Relaxed structures: Hg2Zn3Te5

In Hg2Zn3Te5, one Hg atom in 6 (site 1 of 2) was replaced by Li, Al or Ga. All runs used one cell of 30 atoms, in which the atoms and the lattice relaxed.

Hg2Zn3Te5 (Cm), relaxed in r2SCAN:
{"group": "Cm", "cell": {"a": 7.701, "b": 4.447, "c": 18.41, "beta": 98.03}, "sites": [["Hg", "2a", 0.1001, 0, 0.2995], ["Hg", "2a", 0.2982, 0, 0.8947], ["Te", "2a", 0.0483, 0, 0.1453], ["Te", "2a", 0.1521, 0.5, 0.9562], ["Te", "2a", 0.247, 0, 0.7405], ["Te", "2a", 0.3499, 0.5, 0.5504], ["Te", "2a", 0.4539, 0, 0.3609], ["Zn", "2a", 0.0016, 0.5, 0.5055], ["Zn", "2a", 0.2002, 0.5, 0.1011], ["Zn", "2a", 0.3987, 0.5, 0.6958]]}

Hg2Zn3Te5 (Cm), relaxed in PBEsol:
{"group": "Cm", "cell": {"a": 7.64, "b": 4.413, "c": 18.231, "beta": 98.05}, "sites": [["Hg", "2a", 0.1, 0, 0.2996], ["Hg", "2a", 0.2983, 0, 0.8949], ["Te", "2a", 0.0483, 0, 0.1452], ["Te", "2a", 0.1521, 0.5, 0.9561], ["Te", "2a", 0.2471, 0, 0.7405], ["Te", "2a", 0.3497, 0.5, 0.5502], ["Te", "2a", 0.4538, 0, 0.3607], ["Zn", "2a", 0.0015, 0.5, 0.5056], ["Zn", "2a", 0.2003, 0.5, 0.1013], ["Zn", "2a", 0.3988, 0.5, 0.6961]]}

Hg2Zn3Te5 (Cm), relaxed in HSE06:
{"group": "Cm", "cell": {"a": 7.731, "b": 4.463, "c": 18.435, "beta": 98.05}, "sites": [["Hg", "2a", 0.1001, 0, 0.2999], ["Hg", "2a", 0.2986, 0, 0.8957], ["Te", "2a", 0.0485, 0, 0.1457], ["Te", "2a", 0.1518, 0.5, 0.9553], ["Te", "2a", 0.2471, 0, 0.7415], ["Te", "2a", 0.35, 0.5, 0.5502], ["Te", "2a", 0.4532, 0, 0.3595], ["Zn", "2a", 0.0016, 0.5, 0.5049], ["Zn", "2a", 0.2003, 0.5, 0.101], ["Zn", "2a", 0.3987, 0.5, 0.6963]]}

Li substituting for Hg (site 1 of 2) in Hg2Zn3Te5 (Cm), 1 in 6, relaxed in r2SCAN:
30
Lattice="-0.0012 -7.6192 -0.0046 -6.5965 3.8085 0.0093 2.218 -1.2806 -18.2986" pbc="T T T"
Te -2.189 -6.345 -17.521
Te -4.397 -2.552 -17.516
Te 0.032 -2.558 -17.522
Hg -2.182 -3.806 -16.345
Hg -4.37 -0.017 -16.318
Hg 0.006 -0.017 -16.345
Te -2.188 -3.814 -13.546
Te -4.384 -0.009 -13.523
Te 0.01 -0.008 -13.546
Zn -4.385 -5.081 -12.687
Zn 0.007 -5.091 -12.692
Zn -2.18 -1.281 -12.679
Te -4.385 -5.081 -10.052
Te 0.007 -5.091 -10.056
Te -2.18 -1.281 -10.047
Zn -2.183 -6.356 -9.182
Zn -4.384 -2.552 -9.177
Zn 0.013 -2.548 -9.185
Te 0.161 -2.633 -6.575
Te -4.392 -2.364 -6.57
Te -2.349 1.176 -6.57
Hg 0.008 -7.624 -5.66
Hg -2.191 -3.816 -5.655
Li -4.387 -0.007 -5.314
Te -0.002 -7.617 -2.744
Te -2.202 -3.81 -2.739
Te -4.399 0 -2.65
Zn 0.004 -5.076 -1.911
Zn -2.203 -1.268 -1.908
Zn -4.398 2.533 -1.902

Li substituting for Hg (site 1 of 2) in Hg2Zn3Te5 (Cm), 1 in 6, relaxed in PBEsol:
30
Lattice="-0.0012 -7.5514 -0.0037 -6.5379 3.7747 0.0073 2.1944 -1.2669 -18.1353" pbc="T T T"
Te -2.174 -6.284 -17.366
Te -4.364 -2.528 -17.363
Te 0.033 -2.536 -17.367
Hg -2.166 -3.768 -16.205
Hg -4.332 -0.016 -16.174
Hg 0 -0.016 -16.205
Te -2.171 -3.778 -13.43
Te -4.347 -0.008 -13.404
Te 0.006 -0.007 -13.43
Zn -4.349 -5.033 -12.579
Zn 0.003 -5.045 -12.583
Zn -2.162 -1.269 -12.568
Te -4.349 -5.033 -9.961
Te 0.003 -5.045 -9.965
Te -2.162 -1.269 -9.954
Zn -2.168 -6.298 -9.1
Zn -4.349 -2.526 -9.097
Zn 0.012 -2.524 -9.103
Te 0.176 -2.619 -6.512
Te -4.357 -2.32 -6.507
Te -2.349 1.157 -6.507
Hg -2.174 -3.779 -5.615
Hg 0.005 -0.004 -5.615
Li -4.352 -0.005 -5.234
Te -0.001 -7.55 -2.733
Te -2.181 -3.777 -2.729
Te -4.357 -0.002 -2.605
Zn -4.36 -5.032 -1.888
Zn -0.003 -5.036 -1.892
Zn -2.173 -1.263 -1.889

Li substituting for Hg (site 1 of 2) in Hg2Zn3Te5 (Cm), 1 in 6, relaxed in HSE06:
30
Lattice="-0.0003 -7.655 -0.0001 -6.6291 3.8273 0.0003 2.2102 -1.2761 -18.286" pbc="T T T"
Te -2.212 -6.368 -17.491
Te -4.431 -2.556 -17.49
Te 0.012 -2.559 -17.49
Hg -2.211 -3.817 -16.362
Hg -4.411 -0.005 -16.35
Hg -0.01 -0.005 -16.362
Te -2.209 -3.826 -13.557
Te -0.001 -0.002 -13.557
Te -4.416 -0.002 -13.548
Zn -4.419 -5.1 -12.702
Zn -0.003 -5.106 -12.702
Zn -2.205 -1.279 -12.695
Te -4.419 -5.101 -10.048
Te -0.002 -5.105 -10.048
Te -2.206 -1.278 -10.043
Zn -2.204 -6.376 -9.176
Zn -4.42 -2.559 -9.176
Zn -0.004 -2.55 -9.175
Te 0.137 -2.631 -6.548
Te -4.42 -2.395 -6.549
Te -2.345 1.197 -6.549
Hg -2.209 -3.828 -5.613
Hg 0.001 0 -5.613
Li -4.417 -0.002 -5.34
Te -2.211 -3.827 -2.728
Te -4.42 0 -2.672
Te -0.001 0.001 -2.728
Zn 0.012 -5.094 -1.897
Zn -2.224 -1.268 -1.897
Zn -4.421 2.536 -1.897

Al substituting for Hg (site 1 of 2) in Hg2Zn3Te5 (Cm), 1 in 6, relaxed in r2SCAN:
30
Lattice="0.0203 -7.7146 0.0019 -6.7114 3.8748 -0.0038 2.2292 -1.287 -18.0822" pbc="T T T"
Te -0.009 -2.562 -17.309
Te -4.435 -2.536 -17.314
Te -2.245 1.257 -17.314
Hg 0.034 -7.696 -16.202
Hg -2.233 -3.873 -16.203
Hg -4.497 0.029 -16.166
Te 0.027 -7.714 -13.381
Te -2.221 -3.857 -13.383
Te -4.469 0.012 -13.352
Zn -4.455 -5.117 -12.58
Zn 0 -5.149 -12.578
Zn -2.221 -1.285 -12.592
Te -0.021 -5.157 -9.906
Te -4.459 -5.095 -9.908
Te -2.205 -1.295 -9.912
Zn 0.04 -2.591 -9.176
Zn -4.469 -2.504 -9.166
Zn -2.29 1.271 -9.166
Te 0.136 -2.646 -6.474
Te -4.497 -2.435 -6.467
Te -2.364 1.261 -6.467
Al -4.47 0.013 -5.522
Hg -2.246 -3.788 -5.373
Hg -0.066 -0.012 -5.373
Te -4.454 0.004 -2.832
Te -2.212 -3.857 -2.571
Te 0.011 -0.007 -2.571
Zn 0.026 -5.142 -1.857
Zn -2.224 -1.283 -1.852
Zn -4.469 2.572 -1.861

Al substituting for Hg (site 1 of 2) in Hg2Zn3Te5 (Cm), 1 in 6, relaxed in PBEsol:
30
Lattice="0.0189 -7.6557 0.0023 -6.6584 3.8442 -0.0047 2.2098 -1.2758 -17.9062" pbc="T T T"
Te -4.409 -2.519 -17.141
Te -0.009 -2.543 -17.137
Te -2.23 1.255 -17.141
Hg 0.024 -7.639 -16.044
Hg -2.219 -3.835 -16.046
Hg -4.46 0.027 -16.015
Te 0.022 -7.654 -13.251
Te -2.207 -3.826 -13.253
Te -4.436 0.013 -13.225
Zn -4.425 -5.078 -12.463
Zn -0.003 -5.107 -12.46
Zn -2.208 -1.273 -12.477
Te -4.425 -5.058 -9.81
Te -0.02 -5.116 -9.807
Te -2.188 -1.285 -9.818
Zn 0.035 -2.568 -9.087
Zn -4.434 -2.489 -9.084
Zn -2.269 1.262 -9.084
Te 0.116 -2.615 -6.409
Te -4.453 -2.435 -6.408
Te -2.325 1.251 -6.408
Al -4.434 0.012 -5.461
Hg -2.225 -3.778 -5.32
Hg -0.047 -0.007 -5.32
Te -4.423 0.005 -2.781
Te -2.199 -3.825 -2.543
Te 0.006 -0.005 -2.543
Zn 0.022 -5.1 -1.842
Zn -2.215 -1.269 -1.839
Zn -4.438 2.553 -1.847

Al substituting for Hg (site 1 of 2) in Hg2Zn3Te5 (Cm), 1 in 6, relaxed in HSE06:
30
Lattice="-0.0048 -7.7472 -0.0015 -6.7021 3.8694 0.003 2.24 -1.2933 -18.1836" pbc="T T T"
Te -4.438 -2.566 -17.392
Te -0.017 -2.574 -17.393
Te -2.234 1.252 -17.392
Hg 0.029 -7.738 -16.312
Hg -2.229 -3.909 -16.31
Hg -4.485 0.006 -16.272
Te 0.002 -7.746 -13.481
Te -2.235 -3.881 -13.479
Te -4.472 -0.001 -13.444
Zn -0.011 -5.173 -12.651
Zn -2.222 -1.301 -12.665
Zn -4.47 -5.157 -12.649
Te -0.029 -5.182 -9.966
Te -4.471 -5.137 -9.965
Te -2.205 -1.31 -9.975
Zn 0.044 -2.609 -9.19
Zn -4.466 -2.536 -9.189
Zn -2.274 1.26 -9.189
Te 0.123 -2.654 -6.478
Te -4.468 -2.44 -6.479
Te -2.358 1.214 -6.479
Al -4.466 -0.005 -5.535
Hg 0.002 -7.749 -5.423
Hg -2.232 -3.88 -5.422
Te -4.469 -0.003 -2.847
Te -0.006 -7.745 -2.611
Te -2.24 -3.875 -2.609
Zn -0.005 -5.164 -1.859
Zn -2.231 -1.295 -1.858
Zn -4.47 2.58 -1.856

Ga substituting for Hg (site 1 of 2) in Hg2Zn3Te5 (Cm), 1 in 6, relaxed in r2SCAN:
30
Lattice="0.0074 -7.7003 0.0028 -6.6797 3.8565 -0.0057 2.2149 -1.2788 -18.1888" pbc="T T T"
Te -0.025 -2.551 -17.409
Te -4.436 -2.548 -17.417
Te -2.233 1.268 -17.417
Hg 0.02 -7.678 -16.284
Hg -2.235 -3.87 -16.287
Hg -4.484 0.024 -16.288
Te 0.005 -7.696 -13.461
Te -2.227 -3.848 -13.464
Te -4.459 0.009 -13.466
Zn -4.453 -5.124 -12.654
Zn -0.004 -5.13 -12.651
Zn -2.23 -1.278 -12.664
Te -4.455 -5.115 -9.988
Te -0.012 -5.132 -9.985
Te -2.23 -1.278 -9.998
Zn 0 -2.566 -9.196
Zn -4.46 -2.537 -9.197
Zn -2.254 1.283 -9.197
Te 0.063 -2.602 -6.523
Te -4.443 -2.481 -6.527
Te -2.295 1.24 -6.527
Ga -4.46 0.01 -5.518
Hg 0.009 -7.694 -5.417
Hg -2.227 -3.852 -5.42
Te -4.449 0.003 -2.751
Te 0.009 -7.7 -2.62
Te -2.221 -3.85 -2.623
Zn 0.014 -5.126 -1.854
Zn -2.234 -1.275 -1.854
Zn -4.455 2.56 -1.86

Ga substituting for Hg (site 1 of 2) in Hg2Zn3Te5 (Cm), 1 in 6, relaxed in PBEsol:
30
Lattice="0.0078 -7.6518 0.0025 -6.6384 3.8327 -0.0051 2.2023 -1.2715 -17.9539" pbc="T T T"
Te -4.408 -2.53 -17.185
Te -0.025 -2.535 -17.179
Te -2.221 1.259 -17.185
Hg 0.018 -7.631 -16.076
Hg -2.22 -3.843 -16.078
Hg -4.455 0.023 -16.072
Te 0.007 -7.647 -13.283
Te -2.212 -3.825 -13.286
Te -4.431 0.009 -13.281
Zn -4.424 -5.09 -12.496
Zn -0.004 -5.099 -12.493
Zn -2.214 -1.271 -12.507
Te -2.214 -1.271 -9.856
Te -4.426 -5.08 -9.846
Te -0.013 -5.102 -9.844
Zn 0.004 -2.551 -9.096
Zn -4.432 -2.519 -9.093
Zn -2.242 1.274 -9.093
Te 0.06 -2.584 -6.436
Te -4.415 -2.469 -6.435
Te -2.277 1.234 -6.435
Hg 0.009 -7.647 -5.351
Hg -2.211 -3.827 -5.353
Ga -4.433 0.01 -5.448
Te -4.42 0.003 -2.718
Te 0.011 -7.652 -2.579
Te -2.206 -3.827 -2.581
Zn 0.014 -5.095 -1.839
Zn -2.217 -1.269 -1.84
Zn -4.427 2.545 -1.844
